Relaxed structures: La3PAs2

Films of La3PAs2 with (001) faces were cut to different thicknesses. Each has the bulk's composition, and bare surfaces. Indices refer to the conventional cell of the ordered crystal (Immm). On the cubic axes of the simpler crystal in which P and As aren't told apart, (001) is of the type {110}. The in-plane lattice was held at the bulk's, and all atoms relaxed.

La3PAs2 (Immm), relaxed in BEEF-vdW (VASP):
{"group": "Immm", "cell": {"a": 4.358, "b": 6.169, "c": 13.085}, "sites": [["As", "4j", 0, 0.5, 0.3326], ["La", "2a", 0, 0, 0], ["La", "4i", 0, 0, 0.3375], ["P", "2d", 0, 0.5, 0]]}

The (001) surface of La3PAs2 (Immm), 6.4 Å film, relaxed in r2SCAN (VASP):
6
Lattice="6.1553 0 0 0 4.3496 0 0 0 17.3112" pbc="T T F"
As 3.078 0 6.499
La 0 0 6.661
P 0 2.175 8.656
La 3.078 2.175 8.656
La 0 0 10.65
As 3.078 0 10.812

The (001) surface of La3PAs2 (Immm), 6.4 Å film, relaxed in PBEsol (VASP):
6
Lattice="6.0669 0 0 0 4.2877 0 0 0 17.3112" pbc="T T F"
As 3.033 0 6.528
La 0 0 6.685
P 0 2.144 8.656
La 3.033 2.144 8.656
La 0 0 10.626
As 3.033 0 10.784

The (001) surface of La3PAs2 (Immm), 6.4 Å film, relaxed in BEEF-vdW (VASP):
6
Lattice="6.1697 0 0 0 4.3586 0 0 0 17.3112" pbc="T T F"
As 3.085 0 6.479
La 0 0 6.657
P 0 2.179 8.656
La 3.085 2.179 8.656
La 0 0 10.654
As 3.085 0 10.832

The (001) surface of La3PAs2 (Immm), 12.9 Å film, relaxed in r2SCAN (VASP):
12
Lattice="6.1553 0 0 0 4.3496 0 0 0 23.7465" pbc="T T F"
As 3.078 0 6.501
La 0 0 6.633
P 0 2.175 8.527
La 3.078 2.175 8.541
La 0 0 10.793
As 3.078 0 10.838
As 0 2.175 12.909
La 3.078 2.175 12.954
La 0 0 15.206
P 3.078 0 15.22
La 3.078 2.175 17.114
As 0 2.175 17.245

The (001) surface of La3PAs2 (Immm), 12.9 Å film, relaxed in PBEsol (VASP):
12
Lattice="6.0669 0 0 0 4.2877 0 0 0 23.7465" pbc="T T F"
As 3.033 0 6.569
La 0 0 6.698
P 0 2.144 8.584
La 3.033 2.144 8.615
La 0 0 10.794
As 3.033 0 10.844
As 0 2.144 12.903
La 3.033 2.144 12.952
La 0 0 15.132
P 3.033 0 15.163
La 3.033 2.144 17.049
As 0 2.144 17.178

The (001) surface of La3PAs2 (Immm), 12.9 Å film, relaxed in BEEF-vdW (VASP):
12
Lattice="6.1697 0 0 0 4.3586 0 0 0 23.7465" pbc="T T F"
As 3.085 0 6.478
La 0 0 6.616
P 0 2.179 8.524
La 3.085 2.179 8.555
La 0 0 10.766
As 3.085 0 10.837
As 0 2.179 12.909
La 3.085 2.179 12.981
La 0 0 15.192
P 3.085 0 15.222
La 3.085 2.179 17.13
As 0 2.179 17.269

The (001) surface of La3PAs2 (Immm), 19.3 Å film, relaxed in r2SCAN (VASP):
18
Lattice="6.1553 0 0 0 4.3496 0 0 0 30.1818" pbc="T T F"
As 3.078 0 6.441
La 0 0 6.585
P 0 2.175 8.491
La 3.078 2.175 8.507
La 0 0 10.737
As 3.078 0 10.767
As 0 2.175 12.896
La 3.078 2.175 12.955
La 0 0 15.091
P 3.078 0 15.091
La 3.078 2.175 17.227
As 0 2.175 17.286
La 0 0 19.444
As 3.078 0 19.414
P 0 2.175 21.691
La 3.078 2.175 21.675
La 0 0 23.596
As 3.078 0 23.741

The (001) surface of La3PAs2 (Immm), 19.3 Å film, relaxed in PBEsol (VASP):
18
Lattice="6.0669 0 0 0 4.2877 0 0 0 30.1818" pbc="T T F"
As 3.033 0 6.545
La 0 0 6.701
P 0 2.144 8.592
La 3.033 2.144 8.63
La 0 0 10.796
As 3.033 0 10.816
As 0 2.144 12.926
La 3.033 2.144 12.997
La 0 0 15.091
P 3.033 0 15.091
La 3.033 2.144 17.185
As 0 2.144 17.256
La 0 0 19.386
As 3.033 0 19.366
P 0 2.144 21.59
La 3.033 2.144 21.552
La 0 0 23.481
As 3.033 0 23.637

The (001) surface of La3PAs2 (Immm), 19.3 Å film, relaxed in BEEF-vdW (VASP):
18
Lattice="6.1697 0 0 0 4.3586 0 0 0 30.1818" pbc="T T F"
As 3.085 0 6.397
La 0 0 6.579
P 0 2.179 8.492
La 3.085 2.179 8.496
La 0 0 10.732
As 3.085 0 10.75
As 0 2.179 12.894
La 3.085 2.179 12.958
La 0 0 15.091
P 3.085 0 15.091
La 3.085 2.179 17.224
As 0 2.179 17.287
As 3.085 0 19.432
La 0 0 19.45
P 0 2.179 21.69
La 3.085 2.179 21.686
La 0 0 23.603
As 3.085 0 23.785
